Orthorhombic Tb4Fe13B4 from first principles

The starting structure is that of Tm4Ni13C4 (Cmmm), with Tm replaced by Tb, Ni replaced by Fe, and C replaced by B.

Method
VASP relaxed the atoms and the lattice in PBE, with PBE PAW potentials (B, Fe_pv, Tb_3), a 520 eV cutoff, Gaussian smearing of 0.1 eV and 3×3×7 k-points along the computed cell's own vectors. The spins are collinear and spin–orbit coupling is left out, so no moment has an orbital part. An atom's moment is the part within a sphere round it, so the atoms' moments needn't add up to the cell's. In a test, such moments on V to Ni lay typically 0.2 to 0.4 μB from measured ordered moments. In a test, a search of spin orders like the one below ended with antiparallel spins for three in four known antiferromagnets, and with parallel ones for seven in eight ferromagnets.

Computing times, on virtual CPUs of a shared server
Method | k-points | Work | Runs | Total CPU time
PBE (VASP) | 3×3×7 | 1 cell of 21 atoms, relaxed | 5 | 13 h
A total includes any relaxation, mostly from another method's geometry, and further runs for band edges, spin states, other properties or references, whose cells and meshes can differ.

The 4f electrons of Tb are frozen in the core, as in Tb³⁺, so no computed moment includes theirs. By Hund's rules the free ion has 9 μB, from spin and orbit together, and a crystal's field can lower that. The PBE formation energy is against the pure elements, each relaxed by the same method, and has no fitted corrections. In a test on known compounds, such values lay typically 0.05 eV per atom from measured enthalpies, and over 0.18 in one case of ten. It doesn't show whether the crystal is stable against other compounds.

Structure
The crystal is orthorhombic, Cmmm (No. 65), with a = 12.241 Å, b = 12.274 Å, c = 3.963 Å. These and the sites are of the conventional cell, and the computed one has 21 atoms.

Element | Site | Position | Spin moment in PBE, without the 4f electrons of Tb (μB)
B | 4g | 0.4341, 0, 0 | −0.04
B | 4e | 1/4, 1/4, 0 | −0.16
Fe | 4f | 1/4, 1/4, 1/2 | 2.26
Fe | 2a | 0, 0, 0 | 2.42
Fe | 8p | 0.3120, 0.1058, 0 | 1.72
Fe | 8p | 0.1022, 0.1807, 0 | 2.23
Fe | 4j | 0, 0.1217, 1/2 | 2.29
Tb | 4h | 0.1975, 0, 1/2 | −0.34
Tb | 4j | 0, 0.3574, 1/2 | −0.25

Results
Net spin moment of the 21-atom cell, without the 4f electrons of Tb: PBE gives 25.14 μB
Formation energy: PBE gives −0.007 eV/atom
Volume: PBE gives 14.18 Å³ per atom

In PBE the state given has parallel spins, and no gap or one of under 0.1 eV. Its spins started with sizes of 3 μB on Fe. The crystal was first relaxed from a start with parallel spins, and two other patterns of signs were then tried at that geometry. The first state is the one given. The nearest other had antiparallel spins that don't cancel, with a net moment of 6.08 μB for this cell, and lay 93 meV per atom of Fe above it. An order that wasn't tried may lie lower. The relaxation kept the symmetry of the atoms and their starting spins. Any distortions of under 0.02 Å were then averaged out.